Relaxed structures: Pb4SSeTe2

The amount of Al in Pb4SSeTe2 was varied, by putting it in place of one Pb atom (next to 3 Se and 3 Te) in cells of 32 and 8 atoms. In each cell the atoms and the lattice relaxed.

Pb4SSeTe2 (R3m), relaxed in LDA (VASP):
{"group": "R3m", "cell": {"a": 4.363, "c": 42.652}, "sites": [["Pb", "3a", 0, 0, 0.0025], ["Pb", "3a", 0, 0, 0.2563], ["Pb", "3a", 0, 0, 0.4993], ["Pb", "3a", 0, 0, 0.7422], ["S", "3a", 0, 0, 0.3724], ["Se", "3a", 0, 0, 0.629], ["Te", "3a", 0, 0, 0.1207], ["Te", "3a", 0, 0, 0.8776]]}

Al substituting for Pb (next to 3 Se and 3 Te) in Pb4SSeTe2 (R3m), 6.25% Al, relaxed in LDA (VASP):
{"group": "R3m", "cell": {"a": 8.704, "c": 42.105}, "sites": [["Al", "3a", 0, 0, 0.7404], ["Pb", "3a", 0, 0, 0.2556], ["Pb", "3a", 0, 0, 0.4954], ["Pb", "3a", 0, 0, 0.9985], ["Pb", "9b", 0.0011, 0.5005, 0.5003], ["Pb", "9b", 0.1671, 0.3341, 0.5914], ["Pb", "9b", 0.1672, 0.3345, 0.0769], ["Pb", "9b", 0.1683, 0.3365, 0.3314], ["S", "3a", 0, 0, 0.6273], ["S", "9b", 0.0161, 0.5081, 0.6298], ["Se", "3a", 0, 0, 0.3706], ["Se", "9b", 0.0428, 0.5214, 0.376], ["Te", "3a", 0, 0, 0.1221], ["Te", "3a", 0, 0, 0.8791], ["Te", "9b", 0.1689, 0.3378, 0.212], ["Te", "9b", 0.1778, 0.3555, 0.4524]]}

Al substituting for Pb (next to 3 Se and 3 Te) in Pb4SSeTe2 (R3m), 25% Al, relaxed in LDA (VASP):
8
Lattice="2.0393 3.5322 0 -2.0393 3.5322 0 0 -2.3548 14.8252" pbc="T T T"
S 0 2.355 1.552
Pb 0 4.71 3.434
Te 0 0 5.476
Pb 0 2.355 7.584
Te 0 4.71 9.812
Al 0 0 11.376
Se 0 2.355 12.688
Pb 0 4.71 14.793
